Relaxed structures: RuNi3Ge2Si2

In RuNi3Ge2Si2, every Ru atom was replaced by Co, Mo or Pd. Each began in the structure of RuNi3Ge2Si2, and the atoms and the lattice relaxed within its symmetry.

CoNi3Ge2Si2 (Pm), relaxed in PBE (VASP):
{"group": "Pm", "cell": {"a": 5.292, "b": 3.346, "c": 5.807, "beta": 90.04}, "sites": [["Co", "1b", 0.9962, 0.5, 0.1881], ["Ge", "1a", 0.1802, 0, 0.4164], ["Ge", "1a", 0.6904, 0, 0.0834], ["Ni", "1a", 0.0078, 0, 0.8055], ["Ni", "1a", 0.5068, 0, 0.6949], ["Ni", "1b", 0.4951, 0.5, 0.3136], ["Si", "1b", 0.3077, 0.5, 0.9209], ["Si", "1b", 0.8157, 0.5, 0.5772]]}
